Relaxed structures: CrMoCN

Biaxial strain was applied to CrMoCN in the (0001) plane. Positive strain is tensile. The atoms and the rest of the lattice relaxed, so that the only stress is the imposed one.

CrMoCN (P3m1), relaxed in r2SCAN+rVV10 (VASP):
{"group": "P3m1", "cell": {"a": 2.803, "c": 5.415}, "sites": [["C", "1a", 0, 0, 0.2683], ["Cr", "1b", "1/3", "2/3", 0.4983], ["Mo", "1b", "1/3", "2/3", 0.0001], ["N", "1c", "2/3", "1/3", 0.7334]]}

CrMoCN (P3m1), -2% biaxial strain in the (0001) plane, relaxed in PBEsol (VASP):
{"group": "P3m1", "cell": {"a": 2.726, "c": 5.454}, "sites": [["C", "1a", 0, 0, 0.2693], ["Cr", "1b", "1/3", "2/3", 0.499], ["Mo", "1b", "1/3", "2/3", 0.9993], ["N", "1c", "2/3", "1/3", 0.7324]]}

CrMoCN (P3m1), -2% biaxial strain in the (0001) plane, relaxed in r2SCAN+rVV10 (VASP):
{"group": "P3m1", "cell": {"a": 2.746, "c": 5.47}, "sites": [["C", "1a", 0, 0, 0.2691], ["Cr", "1b", "1/3", "2/3", 0.4986], ["Mo", "1b", "1/3", "2/3", 0.9998], ["N", "1c", "2/3", "1/3", 0.7325]]}

CrMoCN (P3m1), -1% biaxial strain in the (0001) plane, relaxed in PBEsol (VASP):
{"group": "P3m1", "cell": {"a": 2.754, "c": 5.426}, "sites": [["C", "1a", 0, 0, 0.2689], ["Cr", "1b", "1/3", "2/3", 0.4987], ["Mo", "1b", "1/3", "2/3", 0.9995], ["N", "1c", "2/3", "1/3", 0.7329]]}

CrMoCN (P3m1), -1% biaxial strain in the (0001) plane, relaxed in r2SCAN+rVV10 (VASP):
{"group": "P3m1", "cell": {"a": 2.774, "c": 5.442}, "sites": [["C", "1a", 0, 0, 0.2687], ["Cr", "1b", "1/3", "2/3", 0.4984], ["Mo", "1b", "1/3", "2/3", 0], ["N", "1c", "2/3", "1/3", 0.7329]]}

CrMoCN (P3m1), +1% biaxial strain in the (0001) plane, relaxed in PBEsol (VASP):
{"group": "P3m1", "cell": {"a": 2.81, "c": 5.375}, "sites": [["C", "1a", 0, 0, 0.2681], ["Cr", "1b", "1/3", "2/3", 0.4984], ["Mo", "1b", "1/3", "2/3", 0.9997], ["N", "1c", "2/3", "1/3", 0.7338]]}

CrMoCN (P3m1), +1% biaxial strain in the (0001) plane, relaxed in r2SCAN+rVV10 (VASP):
{"group": "P3m1", "cell": {"a": 2.831, "c": 5.39}, "sites": [["C", "1a", 0, 0, 0.2678], ["Cr", "1b", "1/3", "2/3", 0.4982], ["Mo", "1b", "1/3", "2/3", 0.0003], ["N", "1c", "2/3", "1/3", 0.7338]]}

CrMoCN (P3m1), +2% biaxial strain in the (0001) plane, relaxed in PBEsol (VASP):
{"group": "P3m1", "cell": {"a": 2.837, "c": 5.351}, "sites": [["C", "1a", 0, 0, 0.2677], ["Cr", "1b", "1/3", "2/3", 0.4982], ["Mo", "1b", "1/3", "2/3", 0.9998], ["N", "1c", "2/3", "1/3", 0.7343]]}

CrMoCN (P3m1), +2% biaxial strain in the (0001) plane, relaxed in r2SCAN+rVV10 (VASP):
{"group": "P3m1", "cell": {"a": 2.859, "c": 5.365}, "sites": [["C", "1a", 0, 0, 0.2672], ["Cr", "1b", "1/3", "2/3", 0.4981], ["Mo", "1b", "1/3", "2/3", 0.0004], ["N", "1c", "2/3", "1/3", 0.7342]]}

CrMoCN (P3m1), +2% biaxial strain in the (0001) plane, other dimensions held, relaxed in PBEsol (VASP):
{"group": "P3m1", "cell": {"a": 2.837, "c": 5.399}, "sites": [["C", "1a", 0, 0, 0.2676], ["Cr", "1b", "1/3", "2/3", 0.498], ["Mo", "1b", "1/3", "2/3", 0.9997], ["N", "1c", "2/3", "1/3", 0.7346]]}

CrMoCN (P3m1), +2% biaxial strain in the (0001) plane, other dimensions held, relaxed in r2SCAN+rVV10 (VASP):
{"group": "P3m1", "cell": {"a": 2.859, "c": 5.415}, "sites": [["C", "1a", 0, 0, 0.2673], ["Cr", "1b", "1/3", "2/3", 0.4978], ["Mo", "1b", "1/3", "2/3", 0.0003], ["N", "1c", "2/3", "1/3", 0.7346]]}
